TiAs2O6H2 (P-3)

This crystal was derived from TiP2O6F2 (P-3) by replacing P by As, then replacing F by H.

The geometry is from rVV10 (our DFT code, 420 eV cutoff) under symmetry constraints. Single-point runs followed with G0W0@PBEsol (VASP). Values from the machine-learned potential SevenNet-0+D3(BJ) follow a separate relaxation.

Computing times, on virtual CPUs of a shared AMD EPYC server
Method | k-points | One run
rVV10 (our DFT code) | 6×6×4 | 22 s on 1 CPU
r2SCAN+D3(BJ) (our DFT code) | 6×6×4 | 12 s on 1 CPU
SCAN+rVV10 (VASP) | 6×6×4 | not given
SCAN0 (VASP) | 3×3×2 | not given
HSE06+D3(BJ) (our DFT code) | 4×4×3 | 31 s on 1 CPU
G0W0@PBEsol (VASP) | 4×4×3 | not given
evGW0@r2SCAN (VASP) | 3×3×2 | not given
G0W0+BSE (VASP) | 5×5×3 | not given
SevenNet-0+D3(BJ) | n/a | under 1 s on 1 CPU
One run is the wall time to compute the 11-atom cell from scratch, at fixed geometry with those k-points, plus any analysis of its bands, orbitals and charges, which differs between methods. Semilocal runs correct the energies, forces and stresses of HSE06+D3(BJ) (our DFT code) for a coarse k-mesh, and a single run's time leaves them out. The time of a method with +BSE in its name includes its semilocal bands and screening, but not the run whose gap it borrows.

The G0W0@PBEsol k-mesh misses a band edge, which was reached by a step of 0.19 eV along the rVV10 bands. The geometry comes from the rVV10 functional, which tends to make lattice constants too large, by up to about 3%.

data_TiAs2O6H2
_symmetry_space_group_name_H-M 'P-3'
_symmetry_Int_Tables_number 147
_cell_length_a 5.211
_cell_length_b 5.211
_cell_length_c 5.652
_cell_angle_alpha 90
_cell_angle_beta 90
_cell_angle_gamma 120
loop_
_atom_site_label
_atom_site_fract_x
_atom_site_fract_y
_atom_site_fract_z
O1 0.0452 0.3287 0.202
H1 0.6667 0.3333 0.4415
As1 0.3333 0.6667 0.2901
Ti1 0 0 0

Property | rVV10 | G0W0@PBEsol | SevenNet-0+D3(BJ)
Band gap (eV) | 2.61 | 4.77 | n/a
Formation energy (eV/atom) | −1.480 | n/a | −1.374
Volume per atom (Å³) | 12.08 | n/a | 13.11
Bulk modulus (GPa) | 38 | n/a | 17

In rVV10 the gap is indirect; the valence edge is mainly O p; the conduction edge is mainly Ti d. The self-consistent evGW0@r2SCAN in the program VASP gives a band gap of 5.35 eV. Local-orbital LDA in the program CP2K disagrees on the volume per atom, giving 10.89 Å³. Excitons were added by the Bethe-Salpeter equation (G0W0+BSE, in VASP), on r2SCAN bands moved rigidly to the gap of G0W0@PBEsol. In tests, such excitons' binding energies lay 10 to 90% above those of published calculations. The ions are held still. In a polar crystal their screening weakens the real binding, at times severalfold if it is well under 1 eV. The equation's k-mesh and limited bands can put its refractive index 5% off, or 10% near the absorption edge. Too narrow a borrowed gap puts the excitons too low by as much, and an index too high. In G0W0+BSE, the lowest direct exciton's binding energy is 1.17 eV, the lowest bright exciton's energy is 4.14 eV and the mean refractive index at 589 nm is 2.13. The binding energy counts from the smallest direct gap, and that exciton is dark or weak.

At 0 K, rVV10 finds no imaginary vibration at the zone centre.